Relaxed structures: CaNiGeH

Biaxial strain was applied to CaNiGeH in the (100) plane. Positive strain is tensile. The atoms and the rest of the lattice relaxed, so that the only stress is the imposed one.

CaNiGeH (P4/nmm), -1% biaxial strain in the (100) plane, relaxed in PBEsol (VASP):
{"group": "Pmmn", "origin": 2, "cell": {"a": 3.908, "b": 3.967, "c": 7.486}, "sites": [["Ca", "2b", 0.25, 0.75, 0.1511], ["Ge", "2b", 0.25, 0.75, 0.6642], ["H", "2a", 0.25, 0.25, 0.0018], ["Ni", "2a", 0.25, 0.25, 0.502]]}

CaNiGeH (P4/nmm), -0.5% biaxial strain in the (100) plane, relaxed in PBEsol (VASP):
{"group": "Pmmn", "origin": 2, "cell": {"a": 3.928, "b": 3.957, "c": 7.523}, "sites": [["Ca", "2b", 0.25, 0.75, 0.1514], ["Ge", "2b", 0.25, 0.75, 0.6631], ["H", "2a", 0.25, 0.25, 0.0009], ["Ni", "2a", 0.25, 0.25, 0.501]]}

CaNiGeH (P4/nmm), +0.5% biaxial strain in the (100) plane, relaxed in PBEsol (VASP):
{"group": "Pmmn", "origin": 2, "cell": {"a": 3.938, "b": 3.967, "c": 7.599}, "sites": [["Ca", "2b", 0.25, 0.75, 0.152], ["Ge", "2b", 0.25, 0.75, 0.6609], ["H", "2a", 0.25, 0.25, 0.0008], ["Ni", "2a", 0.25, 0.25, 0.501]]}

CaNiGeH (P4/nmm), +1% biaxial strain in the (100) plane, relaxed in PBEsol (VASP):
{"group": "Pmmn", "origin": 2, "cell": {"a": 3.93, "b": 3.987, "c": 7.637}, "sites": [["Ca", "2b", 0.25, 0.75, 0.1522], ["Ge", "2b", 0.25, 0.75, 0.6597], ["H", "2a", 0.25, 0.25, 0.0015], ["Ni", "2a", 0.25, 0.25, 0.5019]]}

CaNiGeH (P4/nmm), +1% biaxial strain in the (100) plane, other dimensions held, relaxed in PBEsol (VASP):
{"group": "Pmmn", "origin": 2, "cell": {"a": 3.948, "b": 3.987, "c": 7.637}, "sites": [["Ca", "2b", 0.25, 0.75, 0.1524], ["Ge", "2b", 0.25, 0.75, 0.6591], ["H", "2a", 0.25, 0.25, 0.001], ["Ni", "2a", 0.25, 0.25, 0.5013]]}
